Crystal record: NiCuAg (Cmcm)

NiCuAg was built from NiCu2 (Immm; itself made from Cu by substitution) by replacing 50% of the Cu by Ag in an ordered pattern.

PBEsol: plane-wave DFT (GPAW), gave the structure
MACE-MPA-0: machine-learned potential, relaxed for itself

Computing times, on virtual CPUs of a shared server
Method | k-points | One run
PBEsol (GPAW) | 11×11×11 | 2.3 min on 8 CPUs
r2SCAN+rVV10 (VASP) | 11×11×11 | not given
MACE-MPA-0 | n/a | under 1 s on 1 CPU
One run is the wall time to compute the 6-atom cell from scratch, at fixed geometry with those k-points, plus any analysis of its bands, orbitals and charges, which differs between methods.

The density of states is a broadened average over interpolated bands, and can be 20% or more from the value at the Fermi level itself. The orbitals' densities at the program's own Fermi level add up to more than the PBEsol density of states. Two such values in three are over 10% too low, and some by half. The properties listed below are for a state with no moment on Ni.

Property | PBEsol | MACE-MPA-0
Formation energy (eV/atom) | 0.152 | 0.161
Volume per atom (Å³) | 12.81 | 13.67
Bulk modulus (GPa) | n/a | 119
Density of states within 0.4 eV of E_F (states/eV per atom) | 0.76 | n/a

It has no band gap in PBEsol, and the states at the Fermi level are mainly Ni d.

At 0 K, local-orbital PBE in the program SIESTA finds no imaginary vibration at the zone centre. In PBEsol it is unstable against its elements.

The crystal is orthorhombic (Cmcm). Its primitive cell in JSON:
{"lattice_angstrom": [[2.5634, 2.5634, 0.0], [-2.6505, 2.6505, 0.0], [-1.2817, -1.2817, 5.657]], "species": ["Ni", "Ni", "Ag", "Ag", "Cu", "Cu"], "fractional": [[0.999, 0.5, 0.9981], [0.501, 0.0, 0.0019], [0.8375, 0.0, 0.675], [0.6625, 0.5, 0.325], [0.3453, 0.5, 0.6906], [0.1547, 0.0, 0.3094]]}